Relaxed structures: TaNbO5

Hydrostatic pressure was applied to TaNbO5. The atoms and the lattice relaxed at each pressure.

TaNbO5 (Pm), at 1.5 GPa, relaxed in r2SCAN (VASP):
{"group": "Pm", "cell": {"a": 3.832, "b": 3.85, "c": 6.78, "beta": 105.91}, "sites": [["Nb", "1a", 0.3612, 0, 0.2137], ["O", "1a", 0.1859, 0, 0.8687], ["O", "1a", 0.5141, 0, 0.5001], ["O", "1a", 0.8106, 0, 0.1288], ["O", "1b", 0.3302, 0.5, 0.1984], ["O", "1b", 0.6453, 0.5, 0.7945], ["Ta", "1a", 0.6527, 0, 0.7959]]}

TaNbO5 (Pm), at 1.5 GPa, relaxed in PBE (VASP):
{"group": "Pm", "cell": {"a": 3.856, "b": 3.873, "c": 6.819, "beta": 105.8}, "sites": [["Nb", "1a", 0.3616, 0, 0.2147], ["O", "1a", 0.186, 0, 0.8682], ["O", "1a", 0.5125, 0, 0.4999], ["O", "1a", 0.81, 0, 0.129], ["O", "1b", 0.3306, 0.5, 0.2003], ["O", "1b", 0.6465, 0.5, 0.7913], ["Ta", "1a", 0.6528, 0, 0.7965]]}

TaNbO5 (Pm), at 3 GPa, relaxed in r2SCAN (VASP):
{"group": "Pm", "cell": {"a": 3.824, "b": 3.843, "c": 6.765, "beta": 105.93}, "sites": [["Nb", "1a", 0.362, 0, 0.2136], ["O", "1a", 0.1857, 0, 0.8689], ["O", "1a", 0.5187, 0, 0.5001], ["O", "1a", 0.8107, 0, 0.1289], ["O", "1b", 0.3276, 0.5, 0.1983], ["O", "1b", 0.6417, 0.5, 0.7944], ["Ta", "1a", 0.6537, 0, 0.7958]]}

TaNbO5 (Pm), at 3 GPa, relaxed in PBE (VASP):
{"group": "Pm", "cell": {"a": 3.847, "b": 3.865, "c": 6.805, "beta": 105.9}, "sites": [["Nb", "1a", 0.3627, 0, 0.2147], ["O", "1a", 0.1855, 0, 0.8685], ["O", "1a", 0.5171, 0, 0.5], ["O", "1a", 0.8106, 0, 0.1292], ["O", "1b", 0.3291, 0.5, 0.1999], ["O", "1b", 0.6414, 0.5, 0.7911], ["Ta", "1a", 0.6537, 0, 0.7966]]}

TaNbO5 (Pm), at 4.5 GPa, relaxed in r2SCAN (VASP):
{"group": "Pm", "cell": {"a": 3.816, "b": 3.834, "c": 6.751, "beta": 106.0}, "sites": [["Nb", "1a", 0.3636, 0, 0.2135], ["O", "1a", 0.1852, 0, 0.8692], ["O", "1a", 0.5268, 0, 0.5001], ["O", "1a", 0.8107, 0, 0.1288], ["O", "1b", 0.324, 0.5, 0.1987], ["O", "1b", 0.6349, 0.5, 0.794], ["Ta", "1a", 0.6548, 0, 0.7956]]}

TaNbO5 (Pm), at 4.5 GPa, relaxed in PBE (VASP):
{"group": "Pm", "cell": {"a": 3.838, "b": 3.856, "c": 6.792, "beta": 106.01}, "sites": [["Nb", "1a", 0.364, 0, 0.2145], ["O", "1a", 0.185, 0, 0.8689], ["O", "1a", 0.5231, 0, 0.5], ["O", "1a", 0.811, 0, 0.1293], ["O", "1b", 0.327, 0.5, 0.1999], ["O", "1b", 0.6355, 0.5, 0.7908], ["Ta", "1a", 0.6544, 0, 0.7965]]}

TaNbO5 (Pm), at 6 GPa, relaxed in r2SCAN (VASP):
{"group": "Pm", "cell": {"a": 3.807, "b": 3.824, "c": 6.74, "beta": 106.13}, "sites": [["Nb", "1a", 0.3655, 0, 0.2136], ["O", "1a", 0.1844, 0, 0.8698], ["O", "1a", 0.5369, 0, 0.5002], ["O", "1a", 0.8109, 0, 0.1287], ["O", "1b", 0.3207, 0.5, 0.1994], ["O", "1b", 0.6261, 0.5, 0.7928], ["Ta", "1a", 0.6554, 0, 0.7955]]}

TaNbO5 (Pm), at 6 GPa, relaxed in PBE (VASP):
{"group": "Pm", "cell": {"a": 3.829, "b": 3.845, "c": 6.781, "beta": 106.19}, "sites": [["Nb", "1a", 0.3664, 0, 0.2145], ["O", "1a", 0.1839, 0, 0.8695], ["O", "1a", 0.5338, 0, 0.5002], ["O", "1a", 0.8115, 0, 0.1292], ["O", "1b", 0.3239, 0.5, 0.2006], ["O", "1b", 0.6255, 0.5, 0.7897], ["Ta", "1a", 0.655, 0, 0.7964]]}
